Relaxed structures: Cu2SnSTeSe

In Cu2SnSTeSe, every Sn atom was replaced by Si, Ti, Ge or Pb. Each began in the structure of Cu2SnSTeSe, and the atoms and the lattice relaxed within its symmetry.

Cu2SnSTeSe (P21), relaxed in PBE0-1/3+SOC (our DFT code):
{"group": "P2_1", "cell": {"a": 7.021, "b": 6.678, "c": 7.047, "beta": 119.21}, "sites": [["Cu", "2a", 0.016, 0.0165, 0.7012], ["Cu", "2a", 0.3487, 0.988, 0.3162], ["S", "2a", 0.337, 0.1221, 0.0043], ["Se", "2a", 0.3404, 0.6254, 0.3481], ["Sn", "2a", 0.3352, 0.5001, 0.0115], ["Te", "2a", 0.0192, 0.1323, 0.3467]]}

Cu2SnSTeSe (P21), relaxed in LDA (CP2K):
{"group": "P2_1", "cell": {"a": 6.88, "b": 6.615, "c": 6.907, "beta": 119.39}, "sites": [["Cu", "2a", 0.0112, 0.0169, 0.6958], ["Cu", "2a", 0.3508, 0.9906, 0.3186], ["S", "2a", 0.3184, 0.1105, 0.0027], ["Se", "2a", 0.3398, 0.6345, 0.3599], ["Sn", "2a", 0.343, 0.496, 0.0197], ["Te", "2a", 0.0219, 0.1359, 0.349]]}

Cu2SiSTeSe (P21), relaxed in PBEsol (our DFT code):
{"group": "P2_1", "cell": {"a": 6.664, "b": 6.332, "c": 6.694, "beta": 118.91}, "sites": [["Cu", "2a", 0.0212, 0.0174, 0.7119], ["Cu", "2a", 0.3455, 0.988, 0.3045], ["S", "2a", 0.3469, 0.1395, 0.0028], ["Se", "2a", 0.347, 0.6144, 0.3338], ["Si", "2a", 0.3537, 0.5036, 0.0143], ["Te", "2a", 0.0027, 0.6215, 0.6703]]}

Cu2SiSTeSe (P21), relaxed in LDA (CP2K):
{"group": "P2_1", "cell": {"a": 6.626, "b": 6.303, "c": 6.658, "beta": 118.89}, "sites": [["Cu", "2a", 0.0198, 0.0183, 0.7114], ["Cu", "2a", 0.3474, 0.9882, 0.306], ["S", "2a", 0.3458, 0.1392, 0.0025], ["Se", "2a", 0.3476, 0.6148, 0.3338], ["Si", "2a", 0.3558, 0.503, 0.0154], ["Te", "2a", 0.0042, 0.6211, 0.6719]]}

Cu2GeSTeSe (P21), relaxed in PBEsol (our DFT code):
{"group": "P2_1", "cell": {"a": 6.754, "b": 6.461, "c": 6.788, "beta": 119.15}, "sites": [["Cu", "2a", 0.0173, 0.0177, 0.7042], ["Cu", "2a", 0.3489, 0.9904, 0.3117], ["Ge", "2a", 0.349, 0.4993, 0.016], ["S", "2a", 0.3348, 0.1255, 0.003], ["Se", "2a", 0.3428, 0.6236, 0.3434], ["Te", "2a", 0.0072, 0.1278, 0.3371]]}

Cu2GeSTeSe (P21), relaxed in PBE0-1/3+SOC (our DFT code):
{"group": "P2_1", "cell": {"a": 6.854, "b": 6.469, "c": 6.877, "beta": 118.98}, "sites": [["Cu", "2a", 0.0177, 0.0185, 0.7088], ["Cu", "2a", 0.3436, 0.9878, 0.3081], ["Ge", "2a", 0.3468, 0.5042, 0.0115], ["S", "2a", 0.3483, 0.1362, 0.0036], ["Se", "2a", 0.347, 0.6144, 0.3335], ["Te", "2a", 0.0009, 0.6234, 0.6687]]}

Cu2GeSTeSe (P21), relaxed in LDA (CP2K):
{"group": "P2_1", "cell": {"a": 6.71, "b": 6.425, "c": 6.741, "beta": 119.1}, "sites": [["Cu", "2a", 0.0159, 0.0182, 0.7037], ["Cu", "2a", 0.35, 0.9901, 0.3119], ["Ge", "2a", 0.3519, 0.4997, 0.0176], ["S", "2a", 0.3341, 0.1262, 0.0022], ["Se", "2a", 0.344, 0.6233, 0.3429], ["Te", "2a", 0.0044, 0.1268, 0.3341]]}

Cu2PbSTeSe (P21), relaxed in PBEsol (our DFT code) (doubtful: two programs disagree under PBEsol):
{"group": "P2_1", "cell": {"a": 7.056, "b": 6.761, "c": 7.058, "beta": 119.59}, "sites": [["Cu", "2a", 0.3216, 0.5161, 0.3173], ["Cu", "2a", 0.3218, 0.9966, 0.98], ["Pb", "2a", 0.0473, 0.4853, 0.6877], ["S", "2a", 0.0023, 0.5857, 0.2881], ["Se", "2a", 0.3987, 0.6577, 0.0592], ["Te", "2a", 0.3575, 0.143, 0.3297]]}

Cu2PbSTeSe (P21), relaxed in LDA (CP2K):
{"group": "P2_1", "cell": {"a": 6.947, "b": 6.744, "c": 7.0, "beta": 119.74}, "sites": [["Cu", "2a", 0.0018, 0.0159, 0.6865], ["Cu", "2a", 0.3486, 0.9933, 0.3239], ["Pb", "2a", 0.3491, 0.4887, 0.0314], ["S", "2a", 0.2966, 0.094, 0.0014], ["Se", "2a", 0.3389, 0.6493, 0.3806], ["Te", "2a", 0.0294, 0.1431, 0.3582]]}

Cu2GeSTeSe (P21), held on the lattice of Cu2SnSTeSe, relaxed in r2SCAN (our DFT code):
{"group": "P2_1", "cell": {"a": 6.99, "b": 6.703, "c": 7.013, "beta": 119.45}, "sites": [["Cu", "2a", 0.018, 0.0154, 0.7038], ["Cu", "2a", 0.3462, 0.9914, 0.311], ["Ge", "2a", 0.3493, 0.5023, 0.0148], ["S", "2a", 0.3398, 0.1267, 0.0036], ["Se", "2a", 0.3421, 0.6219, 0.3354], ["Te", "2a", 0.0031, 0.1266, 0.3335]]}

Cu2GeSTeSe (P21), held on the lattice of Cu2SnSTeSe, relaxed in PBEsol (our DFT code):
{"group": "P2_1", "cell": {"a": 6.927, "b": 6.646, "c": 6.961, "beta": 119.41}, "sites": [["Cu", "2a", 0.0172, 0.0166, 0.7028], ["Cu", "2a", 0.3486, 0.9924, 0.3131], ["Ge", "2a", 0.3494, 0.4997, 0.0159], ["S", "2a", 0.3348, 0.1232, 0.0036], ["Se", "2a", 0.3411, 0.6245, 0.3399], ["Te", "2a", 0.0062, 0.128, 0.3364]]}

Cu2GeSTeSe (P21), held on the lattice of Cu2SnSTeSe, relaxed in LDA (CP2K):
{"group": "P2_1", "cell": {"a": 6.883, "b": 6.614, "c": 6.909, "beta": 119.4}, "sites": [["Cu", "2a", 0.0158, 0.017, 0.7023], ["Cu", "2a", 0.3503, 0.9919, 0.3137], ["Ge", "2a", 0.3518, 0.5003, 0.0176], ["S", "2a", 0.3344, 0.1233, 0.0029], ["Se", "2a", 0.3418, 0.6246, 0.3399], ["Te", "2a", 0.0044, 0.1273, 0.334]]}
